Sn3Si2 (R3m)

This crystal was built from Ge3Si2 (R3m; itself made from Ge by substitution) by replacing Ge by Sn.

Structure relaxed by PBEsol in our DFT code. Relaxed separately: the machine-learned potential MACE-MPA-0.

Computing times, on virtual CPUs of a shared Intel Xeon (Granite Rapids) server
Method | k-points | One run
PBEsol (our DFT code) | 9×9×9 | 3.6 min on 2 CPUs
r2SCAN (VASP) | 9×9×9 | not given
MACE-MPA-0 | n/a | under 1 s on 1 CPU
One run is the wall time to compute the 10-atom cell from scratch, at fixed geometry with those k-points, plus any analysis of its bands, orbitals and charges, which differs between methods.

The density of states is a broadened average over interpolated bands, and can be 20% or more from the value at the Fermi level itself. The orbitals' densities at the program's own Fermi level add up to more than the PBEsol density of states. Two such values in three are over 10% too low, and some by half.

Formation energy (eV/atom): PBEsol gives 0.124, MACE-MPA-0 gives 0.137
Volume per atom (Å³): PBEsol gives 28.43, MACE-MPA-0 gives 28.77
Bulk modulus (GPa): MACE-MPA-0 gives 56
Density of states at E_F (states/eV per atom): PBEsol gives 0.06
Highest phonon at Γ (cm⁻¹): PBEsol gives 438, MACE-MPA-0 gives 365

It has no band gap in PBEsol.

At 0 K, PBEsol finds no imaginary vibration at the zone centre. In PBEsol it is unstable against its elements.

data_Sn3Si2
_symmetry_space_group_name_H-M 'R3m'
_symmetry_Int_Tables_number 160
_cell_length_a 4.312
_cell_length_b 4.312
_cell_length_c 52.962
_cell_angle_alpha 90
_cell_angle_beta 90
_cell_angle_gamma 120
loop_
_atom_site_label
_atom_site_fract_x
_atom_site_fract_y
_atom_site_fract_z
Si1 0 0 0.649
Si2 0 0 0.6047
Si3 0 0 0.7989
Si4 0 0 0.0472
Sn1 0 0 0.9981
Sn2 0 0 0.2557
Sn3 0 0 0.2026
Sn4 0 0 0.8477
Sn5 0 0 0.4498
Sn6 0 0 0.3963